Relaxed structures: NbMoSe4

In NbMoSe4, every Nb atom was replaced by Ti, V, Ta or W. Each began in the structure of NbMoSe4, and the atoms and the lattice relaxed within its symmetry.

VMoSe4 (P-6m2), held on the lattice of NbMoSe4, spin-polarized, relaxed in PBE+D3(BJ) (VASP):
{"group": "P-6m2", "cell": {"a": 3.35, "c": 12.607}, "sites": [["Mo", "1d", "1/3", "2/3", 0.5], ["Se", "2g", 0, 0, 0.369], ["Se", "2h", "1/3", "2/3", 0.1255], ["V", "1a", 0, 0, 0]]}
